Relaxed structures: MgZn5S5Se

In MgZn5S5Se, a fraction x of the Zn atoms was replaced by Hg. Every composition used one cell of 12 atoms with 5 of these sites, and the atoms and the lattice relaxed.

MgZn5S5Se (Cm), relaxed in LDA (CP2K):
{"group": "Cm", "cell": {"a": 16.674, "b": 3.824, "c": 7.641, "beta": 103.17}, "sites": [["Mg", "2a", 0.1709, 0.5, 0.8288], ["S", "2a", 0.0797, 0.5, 0.532], ["S", "2a", 0.2499, 0, 0.3788], ["S", "2a", 0.261, 0, 0.8777], ["S", "2a", 0.4128, 0.5, 0.2127], ["S", "2a", 0.4174, 0.5, 0.7019], ["Se", "2a", 0.0791, 0.5, 0.0474], ["Zn", "2a", 0.1687, 0.5, 0.3425], ["Zn", "2a", 0.3331, 0, 0.1735], ["Zn", "2a", 0.3374, 0, 0.6618], ["Zn", "2a", 0.49, 0.5, 0.998], ["Zn", "2a", 0.4997, 0.5, 0.4949]]}

MgZn3Hg2S5Se (Cm), relaxed in PBEsol (our DFT code):
{"group": "Cm", "cell": {"a": 17.463, "b": 3.947, "c": 7.913, "beta": 103.22}, "sites": [["Hg", "2a", 0.1674, 0.5, 0.3524], ["Hg", "2a", 0.4891, 0.5, 0.9981], ["Mg", "2a", 0.1764, 0.5, 0.8167], ["S", "2a", 0.0711, 0.5, 0.5463], ["S", "2a", 0.2603, 0, 0.3848], ["S", "2a", 0.2623, 0, 0.8753], ["S", "2a", 0.4086, 0.5, 0.2218], ["S", "2a", 0.4106, 0.5, 0.6888], ["Se", "2a", 0.0892, 0.5, 0.0324], ["Zn", "2a", 0.3328, 0, 0.1703], ["Zn", "2a", 0.3377, 0, 0.6647], ["Zn", "2a", 0.4945, 0.5, 0.4984]]}

MgZn3Hg2S5Se (Cm), relaxed in LDA (CP2K):
{"group": "Cm", "cell": {"a": 17.338, "b": 3.918, "c": 7.846, "beta": 103.09}, "sites": [["Hg", "2a", 0.0109, 0, 0.0036], ["Hg", "2a", 0.3316, 0, 0.6444], ["Mg", "2a", 0.3244, 0, 0.1828], ["S", "2a", 0.0894, 0, 0.3122], ["S", "2a", 0.0918, 0, 0.779], ["S", "2a", 0.2369, 0.5, 0.1245], ["S", "2a", 0.2391, 0.5, 0.6145], ["S", "2a", 0.4302, 0, 0.4556], ["Se", "2a", 0.4109, 0, 0.9644], ["Zn", "2a", 0.0059, 0, 0.5039], ["Zn", "2a", 0.1617, 0.5, 0.3348], ["Zn", "2a", 0.1671, 0.5, 0.8304]]}

MgZn2Hg3S5Se (Cm), relaxed in PBEsol (our DFT code):
{"group": "Cm", "cell": {"a": 17.784, "b": 4.012, "c": 8.016, "beta": 103.18}, "sites": [["Hg", "2a", 0.0044, 0, 0.4989], ["Hg", "2a", 0.0107, 0, 0.0021], ["Hg", "2a", 0.3266, 0, 0.6579], ["Mg", "2a", 0.3228, 0, 0.1726], ["S", "2a", 0.0969, 0, 0.7939], ["S", "2a", 0.097, 0, 0.3003], ["S", "2a", 0.2371, 0.5, 0.6171], ["S", "2a", 0.2409, 0.5, 0.1223], ["S", "2a", 0.4145, 0, 0.4509], ["Se", "2a", 0.4136, 0, 0.967], ["Zn", "2a", 0.1671, 0.5, 0.3322], ["Zn", "2a", 0.1684, 0.5, 0.8349]]}

MgZn2Hg3S5Se (Cm), relaxed in LDA (CP2K):
{"group": "Cm", "cell": {"a": 17.659, "b": 3.984, "c": 7.949, "beta": 103.08}, "sites": [["Hg", "2a", 0.1741, 0.5, 0.3435], ["Hg", "2a", 0.489, 0.5, 0.9963], ["Hg", "2a", 0.4953, 0.5, 0.4995], ["Mg", "2a", 0.177, 0.5, 0.8286], ["S", "2a", 0.0848, 0.5, 0.5479], ["S", "2a", 0.2601, 0, 0.8783], ["S", "2a", 0.2633, 0, 0.3833], ["S", "2a", 0.4026, 0.5, 0.2055], ["S", "2a", 0.4027, 0.5, 0.6989], ["Se", "2a", 0.086, 0.5, 0.0351], ["Zn", "2a", 0.3318, 0, 0.1652], ["Zn", "2a", 0.3333, 0, 0.6678]]}

MgZnHg4S5Se (Cm), relaxed in PBEsol (our DFT code):
{"group": "Cm", "cell": {"a": 17.867, "b": 4.088, "c": 8.194, "beta": 103.51}, "sites": [["Hg", "2a", 0.1691, 0.5, 0.3519], ["Hg", "2a", 0.3295, 0, 0.1626], ["Hg", "2a", 0.4951, 0.5, 0.5063], ["Hg", "2a", 0.4955, 0.5, 0.9885], ["Mg", "2a", 0.1756, 0.5, 0.8232], ["S", "2a", 0.0821, 0.5, 0.5536], ["S", "2a", 0.2536, 0, 0.8568], ["S", "2a", 0.2567, 0, 0.3946], ["S", "2a", 0.403, 0.5, 0.7013], ["S", "2a", 0.4158, 0.5, 0.2068], ["Se", "2a", 0.0909, 0.5, 0.0373], ["Zn", "2a", 0.3332, 0, 0.667]]}

MgZnHg4S5Se (Cm), relaxed in LDA (CP2K):
{"group": "Cm", "cell": {"a": 17.729, "b": 4.061, "c": 8.137, "beta": 103.45}, "sites": [["Hg", "2a", 0.0048, 0, 0.4964], ["Hg", "2a", 0.0051, 0, 0.016], ["Hg", "2a", 0.1703, 0.5, 0.8387], ["Hg", "2a", 0.3302, 0, 0.644], ["Mg", "2a", 0.3249, 0, 0.1712], ["S", "2a", 0.0841, 0, 0.7949], ["S", "2a", 0.0975, 0, 0.3015], ["S", "2a", 0.243, 0.5, 0.6058], ["S", "2a", 0.2456, 0.5, 0.144], ["S", "2a", 0.4183, 0, 0.4449], ["Se", "2a", 0.4098, 0, 0.9582], ["Zn", "2a", 0.1664, 0.5, 0.3343]]}

MgHg5S5Se (Cm), relaxed in PBEsol (our DFT code):
{"group": "Cm", "cell": {"a": 18.072, "b": 4.171, "c": 8.325, "beta": 103.45}, "sites": [["Hg", "2a", 0.0014, 0, 0.503], ["Hg", "2a", 0.1677, 0.5, 0.3401], ["Hg", "2a", 0.3311, 0, 0.1645], ["Hg", "2a", 0.3331, 0, 0.6685], ["Hg", "2a", 0.4957, 0.5, 0.0005], ["Mg", "2a", 0.1719, 0.5, 0.8247], ["S", "2a", 0.0852, 0.5, 0.5487], ["S", "2a", 0.2467, 0, 0.8713], ["S", "2a", 0.2504, 0, 0.3769], ["S", "2a", 0.4151, 0.5, 0.706], ["S", "2a", 0.4152, 0.5, 0.2113], ["Se", "2a", 0.0867, 0.5, 0.0343]]}

MgHg5S5Se (Cm), relaxed in LDA (CP2K):
{"group": "Cm", "cell": {"a": 17.918, "b": 4.15, "c": 8.272, "beta": 103.43}, "sites": [["Hg", "2a", 0.0049, 0, 0.0024], ["Hg", "2a", 0.1669, 0.5, 0.3318], ["Hg", "2a", 0.1683, 0.5, 0.8361], ["Hg", "2a", 0.3314, 0, 0.6577], ["Hg", "2a", 0.4983, 0.5, 0.4986], ["Mg", "2a", 0.3291, 0, 0.172], ["S", "2a", 0.0848, 0, 0.7894], ["S", "2a", 0.085, 0, 0.2958], ["S", "2a", 0.2493, 0.5, 0.6236], ["S", "2a", 0.2528, 0.5, 0.1285], ["S", "2a", 0.4152, 0, 0.4519], ["Se", "2a", 0.4141, 0, 0.9624]]}
